Crystal record: YAl3Hf2N4 (Cm)

YAl3Hf2N4 was built from Sc2HfN2 (R-3m) by replacing Sc by Al, then replacing 25% of the Al by Y in an ordered pattern.

Method
We optimised the atoms and lattice with plane-wave r2SCAN+D3(BJ), keeping the symmetry. For comparison we relaxed it with the hybrid HSE06+D3(BJ) and rVV10.

Computing times, on virtual CPUs of a shared AMD EPYC server
Method | k-points | One run
r2SCAN+D3(BJ) | 10×6×10 | 3.5 min on 1 CPU
rVV10 | 10×6×10 | 2.3 min on 1 CPU
HSEsol | 10×6×10 | 2.9 min on 12 CPUs
HSE06+D3(BJ) | 10×6×10 | 2.4 min on 12 CPUs
One run is the wall time to compute the 10-atom cell from scratch, at fixed geometry with those k-points, plus any analysis of its bands, orbitals and charges, which differs between methods.

HSE06+D3(BJ): In tests on layered crystals, this functional made a layer's own lattice about 1% too small, and put the layers about 3% too close. HSE06+D3(BJ) tends to make a metal's bands too wide and its moments too large, so a GGA is often nearer to measurement. The density of states is a broadened average over interpolated bands, and can be 20% or more from the value at the Fermi level itself.

Structure
The crystal is monoclinic (Cm). Its primitive cell in JSON:
{"lattice_angstrom": [[-3.1019, 0.0, 0.0], [0.0, -5.3514, 0.0101], [1.5509, 0.8771, 7.6967]], "species": ["N", "N", "N", "N", "Y", "Al", "Al", "Al", "Hf", "Hf"], "fractional": [[0.5894, 0.1947, 0.1789], [0.1008, 0.6926, 0.2015], [0.9162, 0.3285, 0.8324], [0.4128, 0.784, 0.8255], [0.3228, 0.1093, 0.6457], [0.8365, 0.6153, 0.673], [0.1641, 0.3731, 0.3281], [0.6601, 0.8974, 0.3203], [0.9952, 0.0038, 0.9904], [0.5021, 0.5013, 0.0042]]}

Properties
Property | r2SCAN+D3(BJ) | HSE06+D3(BJ) | rVV10
Formation energy (eV/atom) | −1.146 | −1.127 | −0.997
Volume per atom (Å³) | 12.78 | 12.40 | 13.37
Bulk modulus (GPa) | n/a | n/a | 120
Density of states within 0.4 eV of E_F (states/eV per atom) | 0.29 | 0.25 | 0.32

It has no band gap in r2SCAN+D3(BJ). It has none in HSEsol or HSE06+D3(BJ) either.

Stability
At 0 K, r2SCAN+D3(BJ) finds no imaginary vibration at the zone centre.